Orthorhombic MnRu3Co2 from first principles

This crystal was built from MnFe3Co2 (Pm; itself made from Fe by substitution) by replacing Fe by Ru.

We optimised the atoms and lattice with plane-wave PBEsol in VASP, keeping the symmetry. For comparison we relaxed it with r2SCAN (VASP).

Computing times, on virtual CPUs of a shared Intel Xeon server
Method | k-points | One run
PBEsol (VASP) | 15×9×5 | not given
v2-sregTM (VASP) | 15×9×5 | not given
r2SCAN (VASP) | 15×9×5 | not given
RPA@PBEsol (VASP) | n/a | not given
PBEsol+DMFT (w2dynamics) | 14×8×14 | 22 min on 16 CPUs
One run is the wall time to compute the 6-atom cell from scratch, at fixed geometry with those k-points, plus any analysis of its bands, orbitals and charges, which differs between methods. The RPA's time for a cell covers about twenty starts of its program, on the primitive cell and several k-meshes, which count as one run. DMFT's k-points and times are for primitive cells, which can have fewer atoms, and one run covers its bands and all the iterations of its loop.

The cell's proportions changed by 23% as it relaxed. The properties listed below are for a state with no moment on Co or Mn. The formation energy's elemental references include antiferromagnetic fcc Mn. The density of states is a broadened average over interpolated bands, and can be 20% or more from the value at the Fermi level itself. A review of the runs doubts the volume per atom, density of states and formation energy from r2SCAN (VASP), as a missing or small moment may come from starting with too little spin, or none.

The crystal is orthorhombic (Amm2). Its primitive cell in fractional coordinates:
a, b, c = 2.602, 4.069, 6.806 Å; α, β, γ = 90°, 78.98°, 90°
Mn 0.112 0 0.026
Ru 0.2183 0.5 0.8134
Ru 0.8876 0.5 0.4748
Ru 0.4504 0 0.3491
Co 0.7734 0 0.7032
Co 0.5583 0.5 0.1334

Property | Method and value
Formation energy (eV/atom) | PBEsol gives 0.041, r2SCAN gives 0.240
Volume per atom (Å³) | PBEsol gives 11.79, r2SCAN gives 11.96
Density of states at E_F (states/eV per atom) | PBEsol gives 1.12, r2SCAN gives 1.08

It has no band gap in PBEsol, and the states at the Fermi level are mainly Co d, Ru d and Mn d. The machine-learned potential SevenNet-l3i5 has no result, as it relaxes the parent to another structure. Dynamical mean-field theory (PBEsol+DMFT in w2dynamics; U = 7.3 eV and J = 0.88 eV on Co d; U = 6 eV and J = 0.76 eV on Mn d; U = 4.7 eV and J = 0.62 eV on Ru d) describes the paramagnet at 600 K. Such results depend on U and J. The paramagnet is a Fermi liquid. It has a mass enhancement of 1.5 and unscreened d moments of up to 0.7 μB.

In PBEsol it is unstable against its elements. The RPA's numerical error is about 5 meV per atom in a crystal with a clear gap and 15 in one without (40 in a magnetic metal), or at times three times that, so it doesn't resolve smaller differences. Its formation energies count from magnetic elements whose own energies can be 0.1 to 0.2 eV per atom off. In RPA@PBEsol (VASP), at the PBEsol geometry and so with some strain energy, this crystal's formation energy from the elements is 0.091 eV/atom.